Orthorhombic WMo2Si6 from first principles

The starting structure is that of MoSi2 (I4/mmm), with 1/3 of the Mo replaced by W in one ordered arrangement.

Method
Structure relaxed by r2SCAN in our DFT code. Relaxed separately: PBEsol (our DFT code) and the machine-learned potential SevenNet-0.

Computing times, on virtual CPUs of a shared AMD EPYC server
Method | k-points | One run
r2SCAN (our DFT code) | 8×8×8 | 52 s on 1 CPU
r2SCAN (VASP) | 8×8×8 | not given
PBEsol (our DFT code) | 8×8×8 | 37 s on 1 CPU
TASK (VASP) | 8×8×8 | not given
r2SCAN+SOC (our DFT code) | 8×8×8 | 66 s on 2 CPUs
HSE06 (our DFT code) | 8×8×8 | 50 s on 8 CPUs
HSE12+SOC (our DFT code) | 8×8×8 | 3.1 min on 16 CPUs
SevenNet-0 | n/a | under 1 s on 1 CPU
PBEsol+DMFT (w2dynamics) | 8×8×8 | not given
One run is the wall time to compute the 9-atom cell from scratch, at fixed geometry with those k-points, plus any analysis of its bands, orbitals and charges, which differs between methods. DMFT's k-points and times are for primitive cells, which can have fewer atoms, and one run covers its bands and all the iterations of its loop.

The density of states is a broadened average over interpolated bands, and can be 20% or more from the value at the Fermi level itself.

Structure
The crystal is orthorhombic (Fmmm). Its primitive cell in fractional coordinates:
a, b, c = 4.517, 4.517, 7.167 Å; α, β, γ = 99.13°, 80.87°, 60.25°
Si 0.8316 0.4978 0.6662
Si 0.5022 0.1684 0.6662
Si 0.1649 0.1649 0
Si 0.8351 0.8351 0
Si 0.4978 0.8316 0.3338
Si 0.1684 0.5022 0.3338
Mo 0.1669 0.8331 0.6662
Mo 0.8331 0.1669 0.3338
W 0.5 0.5 0

Stability
At 0 K, PBEsol finds no imaginary vibration at the zone centre.

Properties
Property | Method and value
Formation energy (eV/atom) | r2SCAN gives −0.420, PBEsol gives −0.554, SevenNet-0 gives −0.517
Volume per atom (Å³) | r2SCAN gives 13.38, PBEsol gives 13.30, SevenNet-0 gives 13.66
Bulk modulus (GPa) | PBEsol gives 224, SevenNet-0 gives 209
Density of states at E_F (states/eV per atom) | r2SCAN gives 0.07, PBEsol gives 0.08
Shear modulus (GPa) | PBEsol gives 194, SevenNet-0 gives 58
Debye temperature from elasticity (K) | PBEsol gives 701, SevenNet-0 gives 395
Highest phonon at Γ (cm⁻¹) | PBEsol gives 441, SevenNet-0 gives 356

It has no band gap in r2SCAN, and the states at the Fermi level are mainly Mo d and W d. It has none in HSE06 or HSE12+SOC either. Dynamical mean-field theory (PBEsol+DMFT in w2dynamics; U = 3.2 eV and J = 0.53 eV on Mo d) describes the paramagnet at 600 K. Such results depend on U and J. The paramagnet is a Fermi liquid. It has a mass enhancement of 1.0 and no large unscreened d moment.